Relaxed structures: Ba2SnO4

In Ba2SnO4, one O atom in 20 (next to 1 Sn) was replaced by As or Br. All runs used one cell of 35 atoms, in which the atoms and the lattice relaxed.

As substituting for O (next to 1 Sn) in Ba2SnO4 (I4/mmm), 1 in 20, spin-polarized, relaxed in r2SCAN:
{"group": "I4", "cell": {"a": 9.386, "c": 13.655}, "sites": [["As", "2a", 0, 0, 0.2302], ["Ba", "2a", 0, 0, 0.0186], ["Ba", "2a", 0, 0, 0.7533], ["Ba", "8c", 0.1073, 0.6942, 0.5461], ["Ba", "8c", 0.1074, 0.684, 0.254], ["O", "2a", 0, 0, 0.5635], ["O", "4b", 0, 0.5, 0.398], ["O", "8c", 0.0953, 0.6976, 0.0518], ["O", "8c", 0.1001, 0.2015, 0.4097], ["O", "8c", 0.1001, 0.2019, 0.896], ["O", "8c", 0.1027, 0.6983, 0.7478], ["Sn", "2a", 0, 0, 0.4155], ["Sn", "8c", 0.103, 0.697, 0.9004]]}

As substituting for O (next to 1 Sn) in Ba2SnO4 (I4/mmm), 1 in 20, spin-polarized, relaxed in PBEsol:
{"group": "I4", "cell": {"a": 9.369, "c": 13.475}, "sites": [["As", "2a", 0, 0, 0.4297], ["Ba", "2a", 0, 0, 0.2178], ["Ba", "2a", 0, 0, 0.9534], ["Ba", "8c", 0.1066, 0.6847, 0.4538], ["Ba", "8c", 0.1077, 0.6937, 0.7461], ["O", "2a", 0, 0, 0.766], ["O", "4b", 0, 0.5, 0.0984], ["O", "8c", 0.094, 0.6987, 0.254], ["O", "8c", 0.1002, 0.2017, 0.0953], ["O", "8c", 0.1003, 0.2019, 0.6103], ["O", "8c", 0.102, 0.6974, 0.9454], ["Sn", "2a", 0, 0, 0.6163], ["Sn", "8c", 0.1027, 0.6971, 0.1002]]}

Br substituting for O (next to 1 Sn) in Ba2SnO4 (I4/mmm), 1 in 20, relaxed in r2SCAN:
{"group": "I4", "cell": {"a": 9.386, "c": 13.802}, "sites": [["Ba", "2a", 0, 0, 0.2139], ["Ba", "2a", 0, 0, 0.9551], ["Ba", "8c", 0.1083, 0.683, 0.4559], ["Ba", "8c", 0.1085, 0.6905, 0.7471], ["Br", "2a", 0, 0, 0.4235], ["O", "2a", 0, 0, 0.7724], ["O", "4b", 0, 0.5, 0.0998], ["O", "8c", 0.0984, 0.1967, 0.6046], ["O", "8c", 0.099, 0.6985, 0.2528], ["O", "8c", 0.0992, 0.2029, 0.0957], ["O", "8c", 0.1036, 0.6946, 0.9461], ["Sn", "2a", 0, 0, 0.6268], ["Sn", "8c", 0.1051, 0.6961, 0.1001]]}

Br substituting for O (next to 1 Sn) in Ba2SnO4 (I4/mmm), 1 in 20, relaxed in PBEsol:
{"group": "I4", "cell": {"a": 9.361, "c": 13.615}, "sites": [["Ba", "2a", 0, 0, 0.2135], ["Ba", "2a", 0, 0, 0.9557], ["Ba", "8c", 0.1075, 0.6835, 0.4554], ["Ba", "8c", 0.1087, 0.6901, 0.7472], ["Br", "2a", 0, 0, 0.4238], ["O", "2a", 0, 0, 0.7748], ["O", "4b", 0, 0.5, 0.1003], ["O", "8c", 0.0984, 0.1964, 0.6043], ["O", "8c", 0.0987, 0.6989, 0.2552], ["O", "8c", 0.0992, 0.2028, 0.0952], ["O", "8c", 0.1031, 0.6934, 0.9437], ["Sn", "2a", 0, 0, 0.6274], ["Sn", "8c", 0.1052, 0.6961, 0.1]]}
